Relaxed structures: AgIn5

Films of AgIn5 with (110) faces were cut to different thicknesses. Each has the bulk's composition, and bare surfaces. The in-plane lattice was held at the bulk's, and all atoms relaxed.

AgIn5 (P4/mmm), relaxed in r2SCAN:
{"group": "P4/mmm", "cell": {"a": 3.24, "c": 13.918}, "sites": [["Ag", "1a", 0, 0, 0], ["In", "1d", 0.5, 0.5, 0.5], ["In", "2g", 0, 0, 0.323], ["In", "2h", 0.5, 0.5, 0.1413]]}

AgIn5 (P4/mmm), relaxed in PBEsol:
{"group": "P4/mmm", "cell": {"a": 3.217, "c": 13.729}, "sites": [["Ag", "1a", 0, 0, 0], ["In", "1d", 0.5, 0.5, 0.5], ["In", "2g", 0, 0, 0.3222], ["In", "2h", 0.5, 0.5, 0.1405]]}

AgIn5 (P4/mmm), relaxed in r2SCAN+rVV10:
{"group": "P4/mmm", "cell": {"a": 3.216, "c": 13.8}, "sites": [["Ag", "1a", 0, 0, 0], ["In", "1d", 0.5, 0.5, 0.5], ["In", "2g", 0, 0, 0.323], ["In", "2h", 0.5, 0.5, 0.1417]]}

The (110) surface of AgIn5 (P4/mmm), 4.6 Å film, relaxed in r2SCAN:
12
Lattice="13.9204 0 0 0 4.5814 0 0 0 15.3048" pbc="T T F"
In 6.96 0 6.388
In 4.746 2.291 6.4
In 9.174 2.291 6.4
In 2.302 0 6.586
In 11.618 0 6.586
Ag 0 2.291 6.888
Ag 0 0 8.417
In 2.302 2.291 8.718
In 11.618 2.291 8.718
In 4.746 0 8.905
In 9.174 0 8.905
In 6.96 2.291 8.917

The (110) surface of AgIn5 (P4/mmm), 4.6 Å film, relaxed in PBEsol:
12
Lattice="13.7279 0 0 0 4.5493 0 0 0 15.3048" pbc="T T F"
In 6.864 0 6.421
In 4.612 2.275 6.419
In 9.116 2.275 6.419
In 2.186 0 6.527
In 11.542 0 6.527
Ag 0 2.275 6.853
Ag 0 0 8.451
In 2.186 2.275 8.777
In 11.542 2.275 8.777
In 4.612 0 8.886
In 9.116 0 8.886
In 6.864 2.275 8.884

The (110) surface of AgIn5 (P4/mmm), 4.6 Å film, relaxed in r2SCAN+rVV10:
12
Lattice="13.7983 0 0 0 4.5491 0 0 0 15.3048" pbc="T T F"
In 6.899 0 6.421
In 4.656 2.275 6.39
In 9.143 2.275 6.39
In 2.256 0 6.539
In 11.542 0 6.539
Ag 0 2.275 6.868
Ag 0 0 8.437
In 2.256 2.275 8.765
In 11.542 2.275 8.765
In 4.656 0 8.915
In 9.143 0 8.915
In 6.899 2.275 8.884

The (110) surface of AgIn5 (P4/mmm), 6.9 Å film, relaxed in r2SCAN:
18
Lattice="13.9204 0 0 0 4.5814 0 0 0 17.6095" pbc="T T F"
In 4.535 2.291 6.171
In 9.386 2.291 6.171
In 6.96 0 6.536
In 2.149 0 6.605
In 11.771 0 6.605
Ag 0 2.291 7.191
Ag 0 0 8.805
In 4.618 0 8.805
In 9.302 0 8.805
In 2.475 2.291 8.805
In 6.96 2.291 8.805
In 11.445 2.291 8.805
Ag 0 2.291 10.418
In 2.149 0 11.004
In 11.771 0 11.004
In 6.96 0 11.074
In 4.535 2.291 11.438
In 9.386 2.291 11.438

The (110) surface of AgIn5 (P4/mmm), 6.9 Å film, relaxed in PBEsol:
18
Lattice="13.7279 0 0 0 4.5493 0 0 0 17.6095" pbc="T T F"
In 4.445 2.275 6.24
In 9.283 2.275 6.24
In 6.864 0 6.548
In 2.05 0 6.588
In 11.678 0 6.588
Ag 0 2.275 7.161
Ag 0 0 8.805
In 4.531 0 8.805
In 9.197 0 8.805
In 2.395 2.275 8.805
In 6.864 2.275 8.805
In 11.332 2.275 8.805
Ag 0 2.275 10.449
In 2.05 0 11.021
In 11.678 0 11.021
In 6.864 0 11.061
In 4.445 2.275 11.369
In 9.283 2.275 11.369

The (110) surface of AgIn5 (P4/mmm), 6.9 Å film, relaxed in r2SCAN+rVV10:
18
Lattice="13.7983 0 0 0 4.5491 0 0 0 17.6095" pbc="T T F"
In 4.499 2.275 6.201
In 9.3 2.275 6.201
In 6.899 0 6.525
In 2.126 0 6.605
In 11.672 0 6.605
Ag 0 2.275 7.175
Ag 0 0 8.805
In 4.579 0 8.805
In 9.219 0 8.805
In 2.436 2.275 8.805
In 6.899 2.275 8.805
In 11.362 2.275 8.805
Ag 0 2.275 10.434
In 2.126 0 11.005
In 11.672 0 11.005
In 6.899 0 11.084
In 4.499 2.275 11.408
In 9.3 2.275 11.408

The (110) surface of AgIn5 (P4/mmm), 9.2 Å film, relaxed in r2SCAN:
24
Lattice="13.9204 0 0 0 4.5814 0 0 0 19.9143" pbc="T T F"
In 4.011 2.291 6.254
In 9.91 2.291 6.254
In 1.719 0 6.373
In 12.201 0 6.373
In 6.96 0 6.737
Ag 0 2.291 6.98
In 4.421 0 8.704
In 9.5 0 8.704
In 2.147 2.291 8.85
In 11.774 2.291 8.85
In 6.96 2.291 8.887
Ag 0 0 9.009
Ag 0 2.291 10.905
In 6.96 0 11.027
In 2.147 0 11.065
In 11.774 0 11.065
In 4.421 2.291 11.21
In 9.5 2.291 11.21
Ag 0 0 12.935
In 6.96 2.291 13.178
In 1.719 2.291 13.541
In 12.201 2.291 13.541
In 4.011 0 13.66
In 9.91 0 13.66

The (110) surface of AgIn5 (P4/mmm), 9.2 Å film, relaxed in PBEsol:
24
Lattice="13.7279 0 0 0 4.5493 0 0 0 19.9143" pbc="T T F"
In 1.816 0 6.434
In 11.912 0 6.434
In 4.22 2.275 6.37
In 9.508 2.275 6.37
In 6.864 0 6.554
Ag 0 2.275 6.957
In 4.424 0 8.766
In 9.304 0 8.766
In 2.1 2.275 8.846
In 6.864 2.275 8.827
In 11.628 2.275 8.846
Ag 0 0 8.982
Ag 0 2.275 10.932
In 2.1 0 11.068
In 6.864 0 11.087
In 11.628 0 11.068
In 4.424 2.275 11.148
In 9.304 2.275 11.148
Ag 0 0 12.957
In 6.864 2.275 13.36
In 4.22 0 13.544
In 9.508 0 13.544
In 1.816 2.275 13.48
In 11.912 2.275 13.48

The (110) surface of AgIn5 (P4/mmm), 9.2 Å film, relaxed in r2SCAN+rVV10:
24
Lattice="13.7983 0 0 0 4.5491 0 0 0 19.9143" pbc="T T F"
In 4.183 2.275 6.329
In 9.615 2.275 6.329
In 1.812 0 6.431
In 11.986 0 6.431
In 6.899 0 6.549
Ag 0 2.275 7.014
In 4.463 0 8.748
In 9.335 0 8.748
In 6.899 2.275 8.823
In 2.153 2.275 8.856
In 11.646 2.275 8.856
Ag 0 0 9.003
Ag 0 2.275 10.912
In 2.153 0 11.058
In 6.899 0 11.091
In 11.646 0 11.058
In 4.463 2.275 11.166
In 9.335 2.275 11.166
Ag 0 0 12.901
In 6.899 2.275 13.365
In 1.812 2.275 13.483
In 11.986 2.275 13.483
In 4.183 0 13.585
In 9.615 0 13.585
